BaCdH4F8 (F222)

This crystal was modelled from CaH2F4 (Fddd) by replacing Ca by Sr, then replacing 50% of the Sr by Cd in an ordered pattern, then replacing Sr by Ba.

How was it computed?
The geometry is from HSE06 (VASP, 520 eV cutoff) under symmetry constraints. Values from r2SCAN (VASP) and the machine-learned potential SevenNet-0+D3(BJ) follow a separate relaxation.

Computing times, on virtual CPUs of a shared Intel Xeon server
Method | k-points | One run
HSE06 (VASP) | 3×3×3 | 9.2 min on 16 CPUs
r2SCAN (VASP) | 5×5×5 | 5.7 min on 4 CPUs
LAK (VASP) | 5×5×5 | 12 min on 2 CPUs
DD-PBE0 (VASP) | 3×3×3 | 3.4 min on 16 CPUs
HSE06+BSE (VASP) | 4×4×4 | 18 min on 16 CPUs
SevenNet-0+D3(BJ) | n/a | under 1 s on 1 CPU
One run is the wall time to compute the 14-atom cell from scratch, at fixed geometry with those k-points, plus any analysis of its bands, orbitals and charges, which differs between methods. One run of DD-PBE0 (VASP) leaves out the run for its permittivity. Semilocal runs correct the energies, forces and stresses of HSE06 (VASP) for a coarse k-mesh, and a single run's time leaves them out. The time of a method with +BSE in its name includes its semilocal bands and screening, but not the run whose gap it borrows.

The HSE06 k-mesh is coarse, which can put its gap about 0.05 eV off.

Where are the atoms?
The crystal is orthorhombic (F222). Its primitive cell in extended XYZ format, in Å:
14
Lattice="0 5.3633 5.892 2.7984 0 5.892 2.7984 5.3633 0" pbc="T T T"
H 1.399 2.682 1.668
H 2.798 5.363 1.689
H 1.399 2.682 4.224
H 2.798 5.363 10.095
F 3.618 9.945 7.513
F 3.253 3.311 7.542
F 4.777 6.145 7.513
F 2.344 7.416 7.542
F 3.618 6.145 10.163
F 3.253 7.416 4.242
F 4.777 9.945 10.163
F 2.344 3.311 4.242
Cd 4.198 8.045 8.838
Ba 2.798 5.363 5.892

What does the calculation predict?
Method | Band gap (eV) | Formation energy (eV/atom) | Volume per atom (Å³) | Bulk modulus (GPa)
HSE06 | 7.89 | −2.345 | 12.63 | n/a
r2SCAN | 6.54 | −2.408 | 12.34 | n/a
SevenNet-0+D3(BJ) | n/a | −2.263 | 12.65 | 47

In HSE06 the gap is direct; the valence edge is mainly F p; the conduction edge is mainly Cd s and F s. The hybrid DD-PBE0 in the program VASP disagrees on the band gap, giving 11.24 eV. Excitons were added by the Bethe-Salpeter equation (HSE06+BSE, in VASP), on PBEsol bands moved rigidly to the gap of HSE06. In tests, such excitons' binding energies lay up to 35% above those of published calculations. The ions are held still. In a polar crystal their screening weakens the real binding, at times severalfold if it is well under 1 eV. The equation's k-mesh and limited bands can put its refractive index 5% off, or 10% near the absorption edge. HSE06's gap is often 1 to 3 eV too narrow in a wide-gap crystal, and about 1 eV in a thin film, which puts the excitons too low by as much, and an index up to 15% too high. In HSE06+BSE, the lowest direct exciton's binding energy is 1.78 eV, the lowest bright exciton's energy is 6.29 eV and the mean refractive index at 589 nm is 1.49. The binding energy counts from the smallest direct gap, and that exciton is dark or weak.

What is known of its stability?
At 0 K, SevenNet-0+D3(BJ) finds no imaginary vibration in a supercell of 56 atoms.